Relaxed structures: CdSe

In CdSe, one Cd atom in 18 was replaced by Cu, Sb or Hg. All runs used one cell of 36 atoms, in which the atoms and the lattice relaxed.

CdSe (P63mc), relaxed in r2SCAN50:
{"group": "P6_3mc", "cell": {"a": 4.311, "c": 7.02}, "sites": [["Cd", "2b", "1/3", "2/3", 0.5003], ["Se", "2b", "1/3", "2/3", 0.8765]]}

Cu substituting for Cd in CdSe (P63mc), 1 in 18, spin-polarized, relaxed in r2SCAN:
{"group": "R3m", "cell": {"a": 12.918, "c": 21.175}, "sites": [["Cd", "3a", 0, 0, 0.2232], ["Cd", "3a", 0, 0, 0.5546], ["Cd", "9b", 0.2173, 0.1086, 0.0542], ["Cd", "9b", 0.2196, 0.1098, 0.7258], ["Cd", "9b", 0.2215, 0.443, 0.0555], ["Cd", "18c", 0.0046, 0.3369, 0.5554], ["Cu", "3a", 0, 0, 0.8898], ["Se", "3a", 0, 0, 0.0049], ["Se", "3a", 0, 0, 0.348], ["Se", "3a", 0, 0, 0.6797], ["Se", "9b", 0.2048, 0.1024, 0.8509], ["Se", "9b", 0.2214, 0.4428, 0.181], ["Se", "9b", 0.222, 0.111, 0.1798], ["Se", "18c", 0.0016, 0.3347, 0.3477]]}

Cu substituting for Cd in CdSe (P63mc), 1 in 18, spin-polarized, relaxed in PBEsol (doubtful):
{"group": "R3m", "cell": {"a": 12.809, "c": 20.964}, "sites": [["Cd", "3a", 0, 0, 0.223], ["Cd", "3a", 0, 0, 0.5548], ["Cd", "9b", 0.2168, 0.1084, 0.054], ["Cd", "9b", 0.2198, 0.1099, 0.7264], ["Cd", "9b", 0.2214, 0.4428, 0.0554], ["Cd", "18c", 0.005, 0.3367, 0.5552], ["Cu", "3a", 0, 0, 0.8896], ["Se", "3a", 0, 0, 0.0042], ["Se", "3a", 0, 0, 0.348], ["Se", "3a", 0, 0, 0.6801], ["Se", "9b", 0.2043, 0.1022, 0.8514], ["Se", "9b", 0.2215, 0.443, 0.1809], ["Se", "9b", 0.2222, 0.1111, 0.1798], ["Se", "18c", 0.0017, 0.3349, 0.3477]]}

Cu substituting for Cd in CdSe (P63mc), 1 in 18, spin-polarized, relaxed in r2SCAN50:
{"group": "R3m", "cell": {"a": 12.826, "c": 21.076}, "sites": [["Cd", "3a", 0, 0, 0.2234], ["Cd", "3a", 0, 0, 0.5545], ["Cd", "9b", 0.2178, 0.1089, 0.0547], ["Cd", "9b", 0.2198, 0.1099, 0.7246], ["Cd", "9b", 0.2216, 0.4433, 0.0557], ["Cd", "18c", 0.0038, 0.337, 0.5558], ["Cu", "3a", 0, 0, 0.8912], ["Se", "3a", 0, 0, 0.0072], ["Se", "3a", 0, 0, 0.3481], ["Se", "3a", 0, 0, 0.6793], ["Se", "9b", 0.2068, 0.1034, 0.8495], ["Se", "9b", 0.2214, 0.4429, 0.1809], ["Se", "9b", 0.222, 0.111, 0.1801], ["Se", "18c", 0.0001, 0.3323, 0.681]]}

Sb substituting for Cd in CdSe (P63mc), 1 in 18, relaxed in r2SCAN:
{"group": "R3m", "cell": {"a": 13.089, "c": 21.367}, "sites": [["Cd", "3a", 0, 0, 0.223], ["Cd", "3a", 0, 0, 0.558], ["Cd", "9b", 0.2188, 0.1094, 0.0571], ["Cd", "9b", 0.2205, 0.441, 0.3856], ["Cd", "9b", 0.2213, 0.1106, 0.3902], ["Cd", "18c", 0.0024, 0.3386, 0.8913], ["Sb", "3a", 0, 0, 0.8696], ["Se", "3a", 0, 0, 0.0154], ["Se", "3a", 0, 0, 0.3483], ["Se", "3a", 0, 0, 0.6831], ["Se", "9b", 0.2132, 0.4264, 0.5109], ["Se", "9b", 0.2211, 0.1106, 0.5153], ["Se", "9b", 0.2222, 0.4444, 0.8488], ["Se", "18c", 0.0008, 0.3317, 0.0152]]}

Sb substituting for Cd in CdSe (P63mc), 1 in 18, relaxed in PBEsol:
{"group": "R3m", "cell": {"a": 12.984, "c": 21.145}, "sites": [["Cd", "3a", 0, 0, 0.2229], ["Cd", "3a", 0, 0, 0.5594], ["Cd", "9b", 0.2185, 0.1093, 0.0562], ["Cd", "9b", 0.2202, 0.4405, 0.3861], ["Cd", "9b", 0.2209, 0.1105, 0.3906], ["Cd", "18c", 0.0029, 0.3302, 0.2245], ["Sb", "3a", 0, 0, 0.8696], ["Se", "3a", 0, 0, 0.0122], ["Se", "3a", 0, 0, 0.3483], ["Se", "3a", 0, 0, 0.6848], ["Se", "9b", 0.2126, 0.4251, 0.5114], ["Se", "9b", 0.2206, 0.1103, 0.5158], ["Se", "9b", 0.2217, 0.1108, 0.1814], ["Se", "18c", 0.0013, 0.332, 0.0154]]}

Sb substituting for Cd in CdSe (P63mc), 1 in 18, relaxed in HSE06:
{"group": "R3m", "cell": {"a": 13.114, "c": 21.367}, "sites": [["Cd", "3a", 0, 0, 0.2233], ["Cd", "3a", 0, 0, 0.5585], ["Cd", "9b", 0.2171, 0.1086, 0.0565], ["Cd", "9b", 0.2203, 0.4406, 0.3864], ["Cd", "9b", 0.2215, 0.1108, 0.3903], ["Cd", "18c", 0.0028, 0.3391, 0.8913], ["Sb", "3a", 0, 0, 0.8662], ["Se", "3a", 0, 0, 0.0122], ["Se", "3a", 0, 0, 0.3487], ["Se", "3a", 0, 0, 0.684], ["Se", "9b", 0.2128, 0.4256, 0.5116], ["Se", "9b", 0.2211, 0.1106, 0.5156], ["Se", "9b", 0.2217, 0.1109, 0.1819], ["Se", "18c", 0.0008, 0.3318, 0.0155]]}

Hg substituting for Cd in CdSe (P63mc), 1 in 18, relaxed in r2SCAN:
{"group": "R3m", "cell": {"a": 13.026, "c": 21.248}, "sites": [["Cd", "3a", 0, 0, 0.2224], ["Cd", "3a", 0, 0, 0.5556], ["Cd", "9b", 0.2219, 0.4439, 0.7225], ["Cd", "9b", 0.2221, 0.111, 0.722], ["Cd", "9b", 0.2222, 0.1111, 0.3891], ["Cd", "18c", 0, 0.3332, 0.2225], ["Hg", "3a", 0, 0, 0.8895], ["Se", "3a", 0, 0, 0.0155], ["Se", "3a", 0, 0, 0.3477], ["Se", "3a", 0, 0, 0.6808], ["Se", "9b", 0.2215, 0.443, 0.5139], ["Se", "9b", 0.2222, 0.4444, 0.181], ["Se", "9b", 0.2222, 0.4444, 0.8478], ["Se", "18c", 0.0001, 0.3333, 0.0143]]}

Hg substituting for Cd in CdSe (P63mc), 1 in 18, relaxed in PBEsol:
{"group": "R3m", "cell": {"a": 12.912, "c": 21.074}, "sites": [["Cd", "3a", 0, 0, 0.2224], ["Cd", "3a", 0, 0, 0.5557], ["Cd", "9b", 0.222, 0.444, 0.7226], ["Cd", "9b", 0.2222, 0.1111, 0.3891], ["Cd", "9b", 0.2222, 0.1111, 0.722], ["Cd", "18c", 0.0001, 0.3332, 0.2225], ["Hg", "3a", 0, 0, 0.8893], ["Se", "3a", 0, 0, 0.0154], ["Se", "3a", 0, 0, 0.3476], ["Se", "3a", 0, 0, 0.6809], ["Se", "9b", 0.2215, 0.4431, 0.5139], ["Se", "9b", 0.2222, 0.1111, 0.5143], ["Se", "9b", 0.2222, 0.4444, 0.8478], ["Se", "18c", 0, 0.3335, 0.6809]]}

Hg substituting for Cd in CdSe (P63mc), 1 in 18, relaxed in HSE06:
{"group": "R3m", "cell": {"a": 13.046, "c": 21.277}, "sites": [["Cd", "3a", 0, 0, 0.2224], ["Cd", "3a", 0, 0, 0.5556], ["Cd", "9b", 0.222, 0.4441, 0.7224], ["Cd", "9b", 0.2221, 0.111, 0.7221], ["Cd", "9b", 0.2222, 0.1111, 0.3891], ["Cd", "18c", 0.0002, 0.3335, 0.8891], ["Hg", "3a", 0, 0, 0.8892], ["Se", "3a", 0, 0, 0.0151], ["Se", "3a", 0, 0, 0.3477], ["Se", "3a", 0, 0, 0.6809], ["Se", "9b", 0.2218, 0.4435, 0.5141], ["Se", "9b", 0.2222, 0.1111, 0.1811], ["Se", "9b", 0.2222, 0.4444, 0.181], ["Se", "18c", 0.0001, 0.3334, 0.0143]]}

Hg substituting for Cd in CdSe (P63mc), 1 in 18, relaxed in r2SCAN50:
{"group": "R3m", "cell": {"a": 12.932, "c": 21.069}, "sites": [["Cd", "3a", 0, 0, 0.2224], ["Cd", "3a", 0, 0, 0.5555], ["Cd", "9b", 0.222, 0.111, 0.7222], ["Cd", "9b", 0.2221, 0.4441, 0.7223], ["Cd", "9b", 0.2222, 0.1111, 0.3891], ["Cd", "18c", 0.0002, 0.3334, 0.889], ["Hg", "3a", 0, 0, 0.8892], ["Se", "3a", 0, 0, 0.0149], ["Se", "3a", 0, 0, 0.3478], ["Se", "3a", 0, 0, 0.6809], ["Se", "9b", 0.222, 0.444, 0.5142], ["Se", "9b", 0.2222, 0.1111, 0.181], ["Se", "9b", 0.2222, 0.4444, 0.1811], ["Se", "18c", 0, 0.3333, 0.3477]]}
